Crystal record: Ti6VAl5 (P2/m)

The starting structure is a calculated one from the Alexandria database (agm006068468).

r2SCAN: meta-GGA DFT (VASP), gave the structure
PBEsol: plane-wave DFT (GPAW), relaxed for itself
MACE-MPA-0: machine-learned potential, relaxed for itself
AM05: plane-wave DFT (VASP), at the r2SCAN geometry

Computing times, on virtual CPUs of a shared Intel Xeon server
Method | k-points | One run
r2SCAN (VASP) | 7×6×5 | not given
r2SCAN (GPAW) | 7×6×5 | 6.9 min on 8 CPUs
PBEsol (GPAW) | 7×6×5 | 2.6 min on 8 CPUs
AM05 (VASP) | 7×6×5 | not given
r2SCAN-L (VASP) | 7×6×5 | not given
r2SCAN+rVV10 (VASP) | 7×6×5 | not given
MACE-MPA-0 | n/a | under 1 s on 1 CPU
One run is the wall time to compute the 12-atom cell from scratch, at fixed geometry with those k-points, plus any analysis of its bands, orbitals and charges, which differs between methods.

The density of states is a broadened average over interpolated bands, and can be 20% or more from the value at the Fermi level itself.

The crystal is monoclinic (P2/m). Its primitive cell in POSCAR format:
Ti6VAl5
1.0
4.7588 0 -0.074
0 5.8158 0
-0.4526 0 6.9107
Al Ti V
5 6 1
Direct
0.5 0.5 0
0.1609 0 0.3288
0.8391 0 0.6712
0.1602 0.5 0.3379
0.8398 0.5 0.6621
0 0.2476 0
0 0.7524 0
0.3453 0.2474 0.6715
0.6547 0.7526 0.3285
0.6547 0.2474 0.3285
0.3453 0.7526 0.6715
0.5 0 0

At 0 K, MACE-MPA-0 finds no imaginary vibration in a supercell of 24 atoms.

Method | Formation energy (eV/atom) | Volume per atom (Å³) | Bulk modulus (GPa) | Density of states within 0.4 eV of E_F (states/eV per atom)
r2SCAN | −0.364 | 15.92 | n/a | 0.86
PBEsol | −0.329 | 15.63 | n/a | 0.95
MACE-MPA-0 | −0.326 | 16.08 | 125 | n/a
AM05 | n/a | n/a | n/a | 0.95

It has no band gap in r2SCAN, and the states at the Fermi level are mainly Ti d.